Relaxed structures: BiSbSeTe2

In BiSbSeTe2, every Bi atom was replaced by Sc, As or In. Each began in the structure of BiSbSeTe2, and the atoms and the lattice relaxed within its symmetry.

BiSbSeTe2 (P21/m), relaxed in PBE+D3(BJ) (GPAW):
{"group": "P2_1/m", "cell": {"a": 7.346, "b": 4.237, "c": 10.132, "beta": 103.92}, "sites": [["Bi", "2e", 0.1427, 0.25, 0.6787], ["Sb", "2e", 0.3529, 0.25, 0.3125], ["Se", "2e", 0.2556, 0.75, 0.4968], ["Te", "2e", 0.0311, 0.75, 0.8612], ["Te", "2e", 0.4572, 0.75, 0.1378]]}

BiSbSeTe2 (P21/m), relaxed in LDA (CP2K):
{"group": "P2_1/m", "cell": {"a": 7.333, "b": 4.229, "c": 10.104, "beta": 103.94}, "sites": [["Bi", "2e", 0.1422, 0.25, 0.6779], ["Sb", "2e", 0.3542, 0.25, 0.3154], ["Se", "2e", 0.2551, 0.75, 0.4974], ["Te", "2e", 0.0306, 0.75, 0.8586], ["Te", "2e", 0.4587, 0.75, 0.1406]]}

ScSbSeTe2 (P21/m), relaxed in LDA (CP2K):
{"group": "P2_1/m", "cell": {"a": 7.273, "b": 4.011, "c": 10.1, "beta": 105.19}, "sites": [["Sb", "2e", 0.3449, 0.25, 0.3058], ["Sc", "2e", 0.1215, 0.25, 0.6571], ["Se", "2e", 0.2222, 0.75, 0.5109], ["Te", "2e", 0.0413, 0.75, 0.8415], ["Te", "2e", 0.4861, 0.75, 0.154]]}

AsSbSeTe2 (P21/m), relaxed in LDA (CP2K):
{"group": "P2_1/m", "cell": {"a": 7.036, "b": 4.049, "c": 9.95, "beta": 103.66}, "sites": [["As", "2e", 0.143, 0.25, 0.6771], ["Sb", "2e", 0.358, 0.25, 0.3286], ["Se", "2e", 0.232, 0.75, 0.5057], ["Te", "2e", 0.0452, 0.75, 0.8466], ["Te", "2e", 0.4801, 0.75, 0.1512]]}

InSbSeTe2 (P21/m), relaxed in LDA (CP2K):
{"group": "P2_1/m", "cell": {"a": 7.217, "b": 4.15, "c": 9.89, "beta": 103.61}, "sites": [["In", "2e", 0.1364, 0.25, 0.6748], ["Sb", "2e", 0.349, 0.25, 0.3144], ["Se", "2e", 0.2274, 0.75, 0.5057], ["Te", "2e", 0.0343, 0.75, 0.8499], ["Te", "2e", 0.4708, 0.75, 0.1465]]}

InSbSeTe2 (P21/m), held on the lattice of BiSbSeTe2, relaxed in PBE+D3(BJ) (GPAW):
{"group": "P2_1/m", "cell": {"a": 7.346, "b": 4.237, "c": 10.133, "beta": 103.92}, "sites": [["In", "2e", 0.1363, 0.25, 0.6734], ["Sb", "2e", 0.3472, 0.25, 0.3159], ["Se", "2e", 0.2252, 0.75, 0.5049], ["Te", "2e", 0.0331, 0.75, 0.8453], ["Te", "2e", 0.4685, 0.75, 0.1533]]}

InSbSeTe2 (P21/m), held on the lattice of BiSbSeTe2, relaxed in LDA (CP2K):
{"group": "P2_1/m", "cell": {"a": 7.334, "b": 4.229, "c": 10.105, "beta": 103.96}, "sites": [["In", "2e", 0.1353, 0.25, 0.6716], ["Sb", "2e", 0.3482, 0.25, 0.3185], ["Se", "2e", 0.2234, 0.75, 0.5049], ["Te", "2e", 0.0328, 0.75, 0.8414], ["Te", "2e", 0.4713, 0.75, 0.1571]]}
